Relaxed structures: Cu4Ga3AlO8

In Cu4Ga3AlO8, one Ga atom in 6 (site 2 of 3) was replaced by Cd or In. All runs used one cell of 32 atoms, in which the atoms and the lattice relaxed.

Cu4Ga3AlO8 (P2/m), relaxed in r2SCAN0:
{"group": "P2/m", "cell": {"a": 5.065, "b": 2.921, "c": 11.336, "beta": 90.01}, "sites": [["Al", "1h", 0.5, 0.5, 0.5], ["Cu", "2m", 0.3369, 0, 0.7481], ["Cu", "2n", 0.1704, 0.5, 0.2514], ["Ga", "1a", 0, 0, 0], ["Ga", "1c", 0, 0, 0.5], ["Ga", "1e", 0.5, 0.5, 0], ["O", "2m", 0.3333, 0, 0.911], ["O", "2m", 0.3422, 0, 0.5853], ["O", "2n", 0.1667, 0.5, 0.0888], ["O", "2n", 0.1759, 0.5, 0.4143]]}

Cu4Ga3AlO8 (P2/m), relaxed in HSE06:
{"group": "P2/m", "cell": {"a": 5.112, "b": 2.948, "c": 11.39, "beta": 90.01}, "sites": [["Al", "1h", 0.5, 0.5, 0.5], ["Cu", "2m", 0.3372, 0, 0.748], ["Cu", "2n", 0.1708, 0.5, 0.2515], ["Ga", "1a", 0, 0, 0], ["Ga", "1c", 0, 0, 0.5], ["Ga", "1e", 0.5, 0.5, 0], ["O", "2m", 0.3333, 0, 0.911], ["O", "2m", 0.3426, 0, 0.5851], ["O", "2n", 0.1667, 0.5, 0.0887], ["O", "2n", 0.1764, 0.5, 0.4145]]}

Cd substituting for Ga (site 2 of 3) in Cu4Ga3AlO8 (P2/m), 1 in 6, spin-polarized, relaxed in r2SCAN:
{"group": "C2/m", "cell": {"a": 10.424, "b": 5.977, "c": 12.489, "beta": 114.59}, "sites": [["Al", "4f", 0.25, 0.25, 0.5], ["Cd", "2c", 0, 0, 0.5], ["Cu", "4i", 0.0442, 0.5, 0.2502], ["Cu", "4i", 0.0564, 0, 0.2517], ["Cu", "8j", 0.217, 0.2674, 0.7498], ["Ga", "2d", 0, 0.5, 0.5], ["Ga", "4g", 0, 0.2501, 0], ["Ga", "4i", 0.2491, 0, 0.9982], ["O", "4i", 0.0385, 0, 0.9113], ["O", "4i", 0.0401, 0.5, 0.9127], ["O", "4i", 0.1265, 0.5, 0.4104], ["O", "4i", 0.1413, 0, 0.4116], ["O", "8j", 0.1422, 0.2733, 0.5902], ["O", "8j", 0.2103, 0.2488, 0.0875]]}

Cd substituting for Ga (site 2 of 3) in Cu4Ga3AlO8 (P2/m), 1 in 6, spin-polarized, relaxed in PBEsol:
{"group": "C2/m", "cell": {"a": 10.425, "b": 5.98, "c": 12.474, "beta": 114.6}, "sites": [["Al", "4f", 0.25, 0.25, 0.5], ["Cd", "2d", 0, 0.5, 0.5], ["Cu", "4i", 0.0444, 0, 0.2503], ["Cu", "4i", 0.0566, 0.5, 0.2515], ["Cu", "8j", 0.2175, 0.2316, 0.75], ["Ga", "2c", 0, 0, 0.5], ["Ga", "4g", 0, 0.2499, 0], ["Ga", "4i", 0.2491, 0.5, 0.9982], ["O", "4i", 0.0383, 0.5, 0.9108], ["O", "4i", 0.0398, 0, 0.9121], ["O", "4i", 0.1268, 0, 0.4106], ["O", "4i", 0.1408, 0.5, 0.4113], ["O", "8j", 0.1421, 0.2276, 0.5905], ["O", "8j", 0.2104, 0.2513, 0.088]]}

Cd substituting for Ga (site 2 of 3) in Cu4Ga3AlO8 (P2/m), 1 in 6, spin-polarized, relaxed in r2SCAN+D3(BJ):
{"group": "C2/m", "cell": {"a": 10.375, "b": 5.948, "c": 12.465, "beta": 114.53}, "sites": [["Al", "4f", 0.25, 0.25, 0.5], ["Cd", "2d", 0, 0.5, 0.5], ["Cu", "4i", 0.0442, 0, 0.2503], ["Cu", "4i", 0.0557, 0.5, 0.2516], ["Cu", "8j", 0.2167, 0.2333, 0.7499], ["Ga", "2c", 0, 0, 0.5], ["Ga", "4g", 0, 0.2499, 0], ["Ga", "4i", 0.2491, 0.5, 0.9983], ["O", "4i", 0.0386, 0.5, 0.9112], ["O", "4i", 0.0399, 0, 0.9124], ["O", "4i", 0.1265, 0, 0.4105], ["O", "4i", 0.1412, 0.5, 0.4114], ["O", "8j", 0.1423, 0.2268, 0.5905], ["O", "8j", 0.2104, 0.251, 0.0877]]}

Cd substituting for Ga (site 2 of 3) in Cu4Ga3AlO8 (P2/m), 1 in 6, spin-polarized, relaxed in r2SCAN0:
{"group": "C2/m", "cell": {"a": 10.353, "b": 5.954, "c": 12.421, "beta": 114.59}, "sites": [["Al", "4f", 0.25, 0.25, 0.5], ["Cd", "2d", 0, 0.5, 0.5], ["Cu", "4i", 0.1952, 0, 0.2516], ["Cu", "4i", 0.2071, 0.5, 0.2501], ["Cu", "8j", 0.0338, 0.2351, 0.7498], ["Ga", "2c", 0, 0, 0.5], ["Ga", "4g", 0, 0.2506, 0], ["Ga", "4i", 0.2492, 0.5, 0.9986], ["O", "4i", 0.1268, 0, 0.0883], ["O", "4i", 0.1271, 0.5, 0.0867], ["O", "4i", 0.2153, 0, 0.5892], ["O", "4i", 0.2295, 0.5, 0.5889], ["O", "8j", 0.0518, 0.2267, 0.4097], ["O", "8j", 0.1231, 0.249, 0.9127]]}

Cd substituting for Ga (site 2 of 3) in Cu4Ga3AlO8 (P2/m), 1 in 6, spin-polarized, relaxed in HSE06:
{"group": "C2/m", "cell": {"a": 10.443, "b": 6.019, "c": 12.472, "beta": 114.54}, "sites": [["Al", "4f", 0.25, 0.25, 0.5], ["Cd", "2c", 0, 0, 0.5], ["Cu", "4i", 0.1939, 0.5, 0.2517], ["Cu", "4i", 0.2064, 0, 0.2502], ["Cu", "8j", 0.0336, 0.2629, 0.7496], ["Ga", "2d", 0, 0.5, 0.5], ["Ga", "4g", 0, 0.2491, 0], ["Ga", "4i", 0.2494, 0, 0.999], ["O", "4i", 0.1264, 0.5, 0.0886], ["O", "4i", 0.1268, 0, 0.0868], ["O", "4i", 0.2158, 0.5, 0.5891], ["O", "4i", 0.2294, 0, 0.5891], ["O", "8j", 0.0527, 0.2732, 0.4103], ["O", "8j", 0.1234, 0.2509, 0.913]]}

In substituting for Ga (site 2 of 3) in Cu4Ga3AlO8 (P2/m), 1 in 6, relaxed in r2SCAN:
{"group": "C2/m", "cell": {"a": 10.363, "b": 5.955, "c": 12.515, "beta": 114.37}, "sites": [["Al", "4f", 0.25, 0.25, 0.5], ["Cu", "4i", 0.0441, 0, 0.2506], ["Cu", "4i", 0.0494, 0.5, 0.2505], ["Cu", "8j", 0.2141, 0.2411, 0.7506], ["Ga", "2c", 0, 0, 0.5], ["Ga", "4g", 0, 0.2499, 0], ["Ga", "4i", 0.2497, 0.5, 0.9992], ["In", "2d", 0, 0.5, 0.5], ["O", "4i", 0.0391, 0.5, 0.9117], ["O", "4i", 0.0395, 0, 0.912], ["O", "4i", 0.1276, 0, 0.4126], ["O", "4i", 0.1374, 0.5, 0.4129], ["O", "8j", 0.1382, 0.2345, 0.5884], ["O", "8j", 0.2103, 0.2504, 0.0875]]}

In substituting for Ga (site 2 of 3) in Cu4Ga3AlO8 (P2/m), 1 in 6, relaxed in PBEsol:
{"group": "C2/m", "cell": {"a": 10.378, "b": 5.963, "c": 12.495, "beta": 114.46}, "sites": [["Al", "4f", 0.25, 0.25, 0.5], ["Cu", "4i", 0.0446, 0.5, 0.2507], ["Cu", "4i", 0.0499, 0, 0.2505], ["Cu", "8j", 0.2145, 0.2592, 0.7506], ["Ga", "2d", 0, 0.5, 0.5], ["Ga", "4g", 0, 0.2501, 0], ["Ga", "4i", 0.2497, 0, 0.9993], ["In", "2c", 0, 0, 0.5], ["O", "4i", 0.0389, 0, 0.9112], ["O", "4i", 0.0392, 0.5, 0.9114], ["O", "4i", 0.1277, 0.5, 0.4124], ["O", "4i", 0.1373, 0, 0.4125], ["O", "8j", 0.1386, 0.2655, 0.5889], ["O", "8j", 0.2105, 0.2496, 0.088]]}

In substituting for Ga (site 2 of 3) in Cu4Ga3AlO8 (P2/m), 1 in 6, relaxed in r2SCAN+D3(BJ):
{"group": "C2/m", "cell": {"a": 10.316, "b": 5.928, "c": 12.489, "beta": 114.32}, "sites": [["Al", "4f", 0.25, 0.25, 0.5], ["Cu", "4i", 0.044, 0, 0.2507], ["Cu", "4i", 0.049, 0.5, 0.2505], ["Cu", "8j", 0.2138, 0.2416, 0.7506], ["Ga", "2c", 0, 0, 0.5], ["Ga", "4g", 0, 0.2498, 0], ["Ga", "4i", 0.2497, 0.5, 0.9993], ["In", "2d", 0, 0.5, 0.5], ["O", "4i", 0.0391, 0.5, 0.9116], ["O", "4i", 0.0394, 0, 0.9117], ["O", "4i", 0.1276, 0, 0.4126], ["O", "4i", 0.1374, 0.5, 0.4127], ["O", "8j", 0.1384, 0.2344, 0.5887], ["O", "8j", 0.2104, 0.2503, 0.0877]]}

In substituting for Ga (site 2 of 3) in Cu4Ga3AlO8 (P2/m), 1 in 6, relaxed in r2SCAN0:
{"group": "C2/m", "cell": {"a": 10.304, "b": 5.927, "c": 12.45, "beta": 114.37}, "sites": [["Al", "4f", 0.25, 0.25, 0.5], ["Cu", "4i", 0.0434, 0, 0.2505], ["Cu", "4i", 0.048, 0.5, 0.2504], ["Cu", "8j", 0.2131, 0.2423, 0.7506], ["Ga", "2c", 0, 0, 0.5], ["Ga", "4g", 0, 0.2499, 0], ["Ga", "4i", 0.2497, 0.5, 0.9994], ["In", "2d", 0, 0.5, 0.5], ["O", "4i", 0.0395, 0.5, 0.9122], ["O", "4i", 0.0397, 0, 0.9124], ["O", "4i", 0.1273, 0, 0.4127], ["O", "4i", 0.137, 0.5, 0.4129], ["O", "8j", 0.1376, 0.2347, 0.5882], ["O", "8j", 0.2102, 0.2503, 0.0872]]}

In substituting for Ga (site 2 of 3) in Cu4Ga3AlO8 (P2/m), 1 in 6, relaxed in HSE06:
{"group": "C2/m", "cell": {"a": 10.397, "b": 5.98, "c": 12.518, "beta": 114.45}, "sites": [["Al", "4f", 0.25, 0.25, 0.5], ["Cu", "4i", 0.0436, 0.5, 0.2506], ["Cu", "4i", 0.0479, 0, 0.2505], ["Cu", "8j", 0.2131, 0.2573, 0.7504], ["Ga", "2d", 0, 0.5, 0.5], ["Ga", "4g", 0, 0.2501, 0], ["Ga", "4i", 0.2498, 0, 0.9994], ["In", "2c", 0, 0, 0.5], ["O", "4i", 0.0395, 0, 0.9122], ["O", "4i", 0.0397, 0.5, 0.9124], ["O", "4i", 0.1276, 0.5, 0.4129], ["O", "4i", 0.1372, 0, 0.4132], ["O", "8j", 0.1376, 0.265, 0.5879], ["O", "8j", 0.2101, 0.2497, 0.0872]]}
